Relaxed structures: Hf4AlN3

The amount of Si in Hf4AlN3 was varied, by putting it in place of one Al atom in cells of 48 and 32 atoms. In each cell the atoms and the lattice relaxed.

Si substituting for Al in Hf4AlN3 (P63/mmc), 16.7% Si, relaxed in PBE:
{"group": "P-62m", "cell": {"a": 5.552, "c": 24.679}, "sites": [["Al", "2d", "1/3", "2/3", 0.5], ["Al", "3f", 0, 0.6667, 0], ["Hf", "2e", 0, 0, 0.3064], ["Hf", "4h", "1/3", "2/3", 0.3064], ["Hf", "6i", 0, 0.3291, 0.4102], ["Hf", "6i", 0, 0.3332, 0.0928], ["Hf", "6i", 0, 0.6668, 0.1965], ["N", "2e", 0, 0, 0.1453], ["N", "4h", "1/3", "2/3", 0.1453], ["N", "6i", 0, 0.3333, 0.2515], ["N", "6i", 0, 0.6641, 0.3573], ["Si", "1b", 0, 0, 0.5]]}

Si substituting for Al in Hf4AlN3 (P63/mmc), 25% Si, relaxed in PBE:
{"group": "P-6m2", "cell": {"a": 3.207, "c": 49.196}, "sites": [["Al", "1f", "2/3", "1/3", 0.5], ["Al", "2h", "1/3", "2/3", 0.2476], ["Hf", "2g", 0, 0, 0.0419], ["Hf", "2g", 0, 0, 0.2012], ["Hf", "2g", 0, 0, 0.2942], ["Hf", "2g", 0, 0, 0.4534], ["Hf", "2h", "1/3", "2/3", 0.1491], ["Hf", "2h", "1/3", "2/3", 0.3462], ["Hf", "2i", "2/3", "1/3", 0.094], ["Hf", "2i", "2/3", "1/3", 0.4015], ["N", "2g", 0, 0, 0.1216], ["N", "2g", 0, 0, 0.3738], ["N", "2h", "1/3", "2/3", 0.0684], ["N", "2h", "1/3", "2/3", 0.427], ["N", "2i", "2/3", "1/3", 0.1747], ["N", "2i", "2/3", "1/3", 0.3206], ["Si", "1e", "2/3", "1/3", 0]]}
